TaZnRhAl (F-43m)

This crystal was built from TaIrRhAl (I-4m2) by replacing Ir by Zn.

We optimised the atoms and lattice with plane-wave r2SCAN, keeping the symmetry. For comparison we relaxed it with the hybrid HSE06.

Computing times, on virtual CPUs of a shared AMD EPYC server
Method | k-points | One run
r2SCAN | 12×12×12 | 42 s on 1 CPU
r2SCAN+SOC | 12×12×12 | 70 s on 1 CPU
HSE06 | 10×10×10 | 53 s on 6 CPUs
PBEsol+DMFT (w2dynamics) | 16×16×16 | not given
One run is the wall time to compute the 4-atom cell from scratch, at fixed geometry with those k-points, plus any analysis of its bands, orbitals and charges, which differs between methods. DMFT's k-points and times are for primitive cells, which can have fewer atoms, and one run covers its bands and all the iterations of its loop.

The cell's proportions changed by 27% as it relaxed. The plasma energy is the unscreened one, from the bands' slopes on the Fermi surface, which was sampled on a fine grid of its own, and not on the k-mesh. It is not the plasmon's energy, which is shifted by transitions between bands. Among metals that have been measured, Drude fits to optical data mostly come within 10% of such values for simple and noble metals. They are up to about 40% lower for transition metals and their compounds, and lower still for strongly correlated ones. Spin-orbit coupling can matter with Ta: in tests on metals with 5d elements, it lowered the plasma energy by 5% typically and 17% at most. The product ρλ of resistivity and mean free path follows from the Fermi surface alone, which was sampled on a fine grid of its own, and not on the k-mesh. It assumes one mean free path λ for all electrons, and gives neither ρ nor λ by itself. The smaller it is, the less resistivity a thin film's or wire's surfaces add. As a guide to real films it is rough: among metals that have been measured, fits to resistivity against thickness match it for some, and are larger for most, at times tenfold. Spin-orbit coupling can matter with Ta: in tests on W and Pt, it raised ρλ by 10 to 25%. HSE06 tends to make a metal's bands too wide and its moments too large, so a GGA is often nearer to measurement.

data_TaZnRhAl
_symmetry_space_group_name_H-M 'F-43m'
_symmetry_Int_Tables_number 216
_cell_length_a 6.208
_cell_length_b 6.208
_cell_length_c 6.208
_cell_angle_alpha 90
_cell_angle_beta 90
_cell_angle_gamma 90
loop_
_atom_site_label
_atom_site_fract_x
_atom_site_fract_y
_atom_site_fract_z
Al1 0 0 0.5
Rh1 0.25 0.25 0.75
Ta1 0 0 0
Zn1 0.25 0.25 0.25

Property | Method and value
Formation energy (eV/atom) | r2SCAN gives −0.370, HSE06 gives −0.429
Volume per atom (Å³) | r2SCAN gives 14.95, HSE06 gives 15.00
Drude plasma energy (mean over directions), in eV | r2SCAN gives 4.28
Resistivity times mean free path, ρλ (mean over directions), in 10⁻¹⁶ Ω m² | r2SCAN gives 11.6

It has no band gap in r2SCAN, and the states at the Fermi level are mainly Ta d and Rh d. It has none in HSE06 either. Dynamical mean-field theory (PBEsol+DMFT in w2dynamics; U = 4.5 eV and J = 0.67 eV on Rh d) describes the paramagnet at 600 K. Such results depend on U and J. The paramagnet is a Fermi liquid. It has a mass enhancement of 1.0 and no large unscreened d moment.

At 0 K, PBEsol in a DFT program finds an imaginary vibration in a supercell of 500 atoms, which may only come from too few k-points.